Tetragonal Hf5Bi4 from first principles

The starting structure is a calculated one from the Alexandria database (agm003292622).

Method
The geometry is from r2SCAN (our DFT code, 500 eV cutoff) under symmetry constraints. Single-point runs followed with the hybrid HSE06 (our DFT code). Values from PBEsol (our DFT code) and the machine-learned potential PET-OMat-S follow a separate relaxation.

Computing times, on virtual CPUs of a shared Intel Xeon server
Method | k-points | One run
r2SCAN (our DFT code) | 9×9×9 | 3.3 min on 2 CPUs
r2SCAN (VASP) | 9×9×9 | not given
PBEsol (our DFT code) | 9×9×9 | 1.8 min on 2 CPUs
r2SCAN+D3(BJ) (our DFT code) | 9×9×9 | 2.1 min on 2 CPUs
HSE06 (our DFT code) | 9×9×9 | 3.4 min on 16 CPUs
PET-OMat-S | n/a | under 1 s on 1 CPU
One run is the wall time to compute the 9-atom cell from scratch, at fixed geometry with those k-points, plus any analysis of its bands, orbitals and charges, which differs between methods.

HSE06 tends to make a metal's bands too wide and its moments too large, so a GGA is often nearer to measurement. The density of states is a broadened average over interpolated bands, and can be 20% or more from the value at the Fermi level itself.

Structure
data_Hf5Bi4
_symmetry_space_group_name_H-M 'I4/m'
_symmetry_Int_Tables_number 87
_cell_length_a 11.066
_cell_length_b 11.066
_cell_length_c 3.853
_cell_angle_alpha 90
_cell_angle_beta 90
_cell_angle_gamma 90
loop_
_atom_site_label
_atom_site_fract_x
_atom_site_fract_y
_atom_site_fract_z
Hf1 0 0 0
Hf2 0.3125 0.3769 0
Bi1 0.0576 0.2872 0

Properties
Property | r2SCAN | HSE06 | PBEsol | PET-OMat-S
Formation energy (eV/atom) | −0.214 | n/a | −0.205 | −0.135
Volume per atom (Å³) | 26.21 | n/a | 25.07 | 26.20
Bulk modulus (GPa) | n/a | n/a | n/a | 61
Density of states at E_F (states/eV per atom) | 0.94 | 0.76 | 1.01 | n/a
Highest phonon at Γ (cm⁻¹) | n/a | n/a | 151 | 146

It has no band gap in r2SCAN, and the states at the Fermi level are mainly Hf d. It has none in HSE06 either.

Stability
At 0 K, PBEsol finds almost no stiffness against one strain.